Relaxed structures: Cd3Hg3SeTe5

The amount of Zn in Cd3Hg3SeTe5 was varied, by putting it in place of one Hg atom (next to 1 Se and 3 Te) in cells of 36 and 24 atoms. In each cell the atoms and the lattice relaxed.

Cd3Hg3SeTe5 (P3m1), relaxed in SG4 (VASP):
{"group": "P3m1", "cell": {"a": 4.553, "c": 22.381}, "sites": [["Cd", "1b", "1/3", "2/3", 0.3351], ["Cd", "1c", "2/3", "1/3", 0.1658], ["Cd", "1c", "2/3", "1/3", 0.5042], ["Hg", "1b", "1/3", "2/3", 0.6735], ["Hg", "1b", "1/3", "2/3", 0.9963], ["Hg", "1c", "2/3", "1/3", 0.8254], ["Se", "1b", "1/3", "2/3", 0.7927], ["Te", "1b", "1/3", "2/3", 0.1224], ["Te", "1b", "1/3", "2/3", 0.4608], ["Te", "1c", "2/3", "1/3", 0.2916], ["Te", "1c", "2/3", "1/3", 0.6299], ["Te", "1c", "2/3", "1/3", 0.9523]]}

Zn substituting for Hg (next to 1 Se and 3 Te) in Cd3Hg3SeTe5 (P3m1), 11.1% Zn, relaxed in r2SCAN (VASP):
{"group": "P31m", "cell": {"a": 7.925, "c": 22.507}, "sites": [["Cd", "1a", 0, 0, 0.6666], ["Cd", "2b", "1/3", "2/3", 0.662], ["Cd", "3c", 0, 0.3289, 0.493], ["Cd", "3c", 0, 0.3364, 0.8341], ["Hg", "1a", 0, 0, 0.0017], ["Hg", "2b", "1/3", "2/3", 0.0062], ["Hg", "2b", "1/3", "2/3", 0.3288], ["Hg", "3c", 0, 0.3315, 0.1765], ["Se", "1a", 0, 0, 0.2147], ["Se", "2b", "1/3", "2/3", 0.2086], ["Te", "1a", 0, 0, 0.5406], ["Te", "1a", 0, 0, 0.8761], ["Te", "2b", "1/3", "2/3", 0.5359], ["Te", "2b", "1/3", "2/3", 0.8794], ["Te", "3c", 0, 0.3145, 0.3669], ["Te", "3c", 0, 0.3305, 0.0495], ["Te", "3c", 0, 0.3359, 0.708], ["Zn", "1a", 0, 0, 0.324]]}

Zn substituting for Hg (next to 1 Se and 3 Te) in Cd3Hg3SeTe5 (P3m1), 11.1% Zn, relaxed in PBEsol (VASP):
{"group": "P31m", "cell": {"a": 7.846, "c": 22.332}, "sites": [["Cd", "1a", 0, 0, 0.3337], ["Cd", "2b", "1/3", "2/3", 0.3382], ["Cd", "3c", 0, 0.6642, 0.1663], ["Cd", "3c", 0, 0.671, 0.507], ["Hg", "1a", 0, 0, 0.9979], ["Hg", "2b", "1/3", "2/3", 0.6713], ["Hg", "2b", "1/3", "2/3", 0.9943], ["Hg", "3c", 0, 0.6683, 0.8227], ["Se", "1a", 0, 0, 0.7858], ["Se", "2b", "1/3", "2/3", 0.7914], ["Te", "1a", 0, 0, 0.1235], ["Te", "1a", 0, 0, 0.4594], ["Te", "2b", "1/3", "2/3", 0.1208], ["Te", "2b", "1/3", "2/3", 0.464], ["Te", "3c", 0, 0.6641, 0.2921], ["Te", "3c", 0, 0.6691, 0.9502], ["Te", "3c", 0, 0.6851, 0.6328], ["Zn", "1a", 0, 0, 0.676]]}

Zn substituting for Hg (next to 1 Se and 3 Te) in Cd3Hg3SeTe5 (P3m1), 11.1% Zn, relaxed in SG4 (VASP):
{"group": "P31m", "cell": {"a": 7.847, "c": 22.309}, "sites": [["Cd", "1a", 0, 0, 0.3335], ["Cd", "2b", "1/3", "2/3", 0.3384], ["Cd", "3c", 0, 0.664, 0.1662], ["Cd", "3c", 0, 0.6712, 0.5071], ["Hg", "1a", 0, 0, 0.9979], ["Hg", "2b", "1/3", "2/3", 0.6713], ["Hg", "2b", "1/3", "2/3", 0.994], ["Hg", "3c", 0, 0.6681, 0.8224], ["Se", "1a", 0, 0, 0.7861], ["Se", "2b", "1/3", "2/3", 0.7915], ["Te", "1a", 0, 0, 0.1236], ["Te", "1a", 0, 0, 0.4594], ["Te", "2b", "1/3", "2/3", 0.1206], ["Te", "2b", "1/3", "2/3", 0.4642], ["Te", "3c", 0, 0.6639, 0.2922], ["Te", "3c", 0, 0.6692, 0.9501], ["Te", "3c", 0, 0.6852, 0.6331], ["Zn", "1a", 0, 0, 0.6763]]}

Zn substituting for Hg (next to 1 Se and 3 Te) in Cd3Hg3SeTe5 (P3m1), 16.7% Zn, relaxed in r2SCAN (VASP):
24
Lattice="4.5675 0 0 -2.2838 3.9556 0 0 0 44.9824" pbc="T T T"
Hg 0 2.637 -0.004
Te 0 2.637 2.835
Cd 2.284 1.319 3.84
Te 2.284 1.319 6.675
Cd 0 2.637 7.687
Te 0 2.637 10.519
Cd 2.284 1.319 11.536
Te 2.284 1.319 14.375
Zn 0 2.637 15.156
Se 0 2.637 17.62
Hg 2.284 1.319 18.409
Te 2.284 1.319 21.256
Hg 0 2.637 22.269
Te 0 2.637 25.111
Cd 2.284 1.319 26.109
Te 2.284 1.319 28.948
Cd 0 2.637 29.954
Te 0 2.637 32.791
Cd 2.284 1.319 33.795
Te 2.284 1.319 36.633
Hg 0 2.637 37.644
Se 0 2.637 40.327
Hg 2.284 1.319 41.1
Te 2.284 1.319 43.957

Zn substituting for Hg (next to 1 Se and 3 Te) in Cd3Hg3SeTe5 (P3m1), 16.7% Zn, relaxed in PBEsol (VASP):
24
Lattice="4.5254 0 0 -2.2627 3.9191 0 0 0 44.5559" pbc="T T T"
Hg 0 2.613 0
Te 0 2.613 2.812
Cd 2.263 1.306 3.809
Te 2.263 1.306 6.615
Cd 0 2.613 7.615
Te 0 2.613 10.418
Cd 2.263 1.306 11.423
Te 2.263 1.306 14.234
Zn 0 2.613 14.998
Se 0 2.613 17.455
Hg 2.263 1.306 18.227
Te 2.263 1.306 21.054
Hg 0 2.613 22.06
Te 0 2.613 24.876
Cd 2.263 1.306 25.866
Te 2.263 1.306 28.677
Cd 0 2.613 29.672
Te 0 2.613 32.481
Cd 2.263 1.306 33.473
Te 2.263 1.306 36.283
Hg 0 2.613 37.285
Se 0 2.613 39.947
Hg 2.263 1.306 40.709
Te 2.263 1.306 43.543

Zn substituting for Hg (next to 1 Se and 3 Te) in Cd3Hg3SeTe5 (P3m1), 16.7% Zn, relaxed in SG4 (VASP):
24
Lattice="4.526 0 0 -2.263 3.9196 0 0 0 44.5085" pbc="T T T"
Hg 0 2.613 -0.003
Te 0 2.613 2.808
Cd 2.263 1.307 3.804
Te 2.263 1.307 6.611
Cd 0 2.613 7.61
Te 0 2.613 10.413
Cd 2.263 1.307 11.417
Te 2.263 1.307 14.228
Zn 0 2.613 14.983
Se 0 2.613 17.439
Hg 2.263 1.307 18.2
Te 2.263 1.307 21.029
Hg 0 2.613 22.031
Te 0 2.613 24.845
Cd 2.263 1.307 25.834
Te 2.263 1.307 28.645
Cd 0 2.613 29.638
Te 0 2.613 32.446
Cd 2.263 1.307 33.438
Te 2.263 1.307 36.248
Hg 0 2.613 37.246
Se 0 2.613 39.907
Hg 2.263 1.307 40.661
Te 2.263 1.307 43.496
